MgHgZn4S6 (R3m)

MgHgZn4S6 was modelled from MgCdZn4S6 (R3m; itself made from ZnS by substitution) by replacing Cd by Hg.

How was it computed?
LDA: plane-wave DFT (VASP), gave the structure
PET-OMat-S: machine-learned potential, relaxed for itself
r2SCAN: meta-GGA DFT (VASP), at the LDA geometry

Computing times, on virtual CPUs of a shared server
Method | k-points | One run
LDA (VASP) | 8×8×8 | 4.6 min on 2 CPUs
r2SCAN (VASP) | 8×8×8 | 32 min on 6 CPUs
PET-OMat-S | n/a | under 1 s on 1 CPU
One run is the wall time to compute the 12-atom cell from scratch, at fixed geometry with those k-points, plus any analysis of its bands, orbitals and charges, which differs between methods.

Spin-orbit coupling is left out of the properties listed below, though the crystal holds Hg. The formation energy's elemental references include the S8 molecule.

Where are the atoms?
Trigonal, R3m (No. 160, hexagonal axes), with a = 3.830 Å, c = 57.019 Å
Mg 3a (0, 0, 0.7238)
S 3a (0, 0, 0.4059), 3a (0, 0, 0.9616), 3a (0, 0, 0.5650), 3a (0, 0, 0.7923), 3a (0, 0, 0.6813), 3a (0, 0, 0.1787)
Zn 3a (0, 0, 0.4461), 3a (0, 0, 0.8326), 3a (0, 0, 0.0017), 3a (0, 0, 0.2190)
Hg 3a (0, 0, 0.6084)

Mg has 4 S at 2.38 to 2.42 Å; Zn has 4 S at 2.29 to 2.33 Å; Hg has 4 S at 2.48 Å.

What does the calculation predict?
Band gap (eV): LDA gives 0.96, r2SCAN gives 1.58
Formation energy (eV/atom): LDA gives −0.864, PET-OMat-S gives −0.781
Volume per atom (Å³): LDA gives 20.12, PET-OMat-S gives 21.72
Bulk modulus (GPa): PET-OMat-S gives 62
Harmonic-mean electron mass (m_e): LDA gives 0.161
Harmonic-mean hole mass (m_e): LDA gives 0.49

In LDA the gap is direct; the valence edge is mainly S p; the conduction edge is mainly S s and Zn s.

What is known of its stability?
At 0 K, PET-OMat-S finds no imaginary vibration in a supercell of 48 atoms.